TaWAl10 (R-3)

This crystal was built from TaMoAl10 (R-3; itself made from MoAl5 by substitution) by replacing Mo by W.

We optimised the atoms and lattice with plane-wave r2SCAN in VASP, keeping the symmetry. For comparison we relaxed it with the machine-learned potential PET-OMat-S.

Computing times, on virtual CPUs of a shared Intel Xeon server
Method | k-points | One run
r2SCAN (VASP) | 8×8×8 | not given
r2SCAN (GPAW) | 8×8×8 | 11 min on 8 CPUs
r2SCAN+rVV10 (VASP) | 8×8×8 | not given
PET-OMat-S | n/a | under 1 s on 1 CPU
One run is the wall time to compute the 12-atom cell from scratch, at fixed geometry with those k-points, plus any analysis of its bands, orbitals and charges, which differs between methods.

The density of states is a broadened average over interpolated bands, and can be 20% or more from the value at the Fermi level itself.

Property | Method and value
Formation energy (eV/atom) | r2SCAN gives −0.203, PET-OMat-S gives −0.166
Volume per atom (Å³) | r2SCAN gives 15.47, PET-OMat-S gives 15.90
Bulk modulus (GPa) | PET-OMat-S gives 110
Density of states within 0.4 eV of E_F (states/eV per atom) | r2SCAN gives 0.20

It has no band gap in r2SCAN, and the states at the Fermi level are mainly W d, Ta d and Al p. The force field EAM disagrees on the bulk modulus, giving 70 GPa.

At 0 K, PET-OMat-S finds no imaginary vibration in a supercell of 48 atoms.

The crystal is trigonal (R-3). Its primitive cell in fractional coordinates:
a, b, c = 4.939, 4.939, 9.239 Å; α, β, γ = 105.5°, 90°, 120°
Al 0.3306 0.6612 0.9919
Al 0.7463 0.1589 0.2516
Al 0.2537 0.8411 0.7484
Al 0.1692 0.3384 0.5076
Al 0.5873 0.4946 0.7484
Al 0.6694 0.3388 0.0081
Al 0.4127 0.5054 0.2516
Al 0.8308 0.6616 0.4924
Al 0.9073 0.1611 0.7484
Al 0.0927 0.8389 0.2516
W 0.5 0 0.5
Ta 0 0 0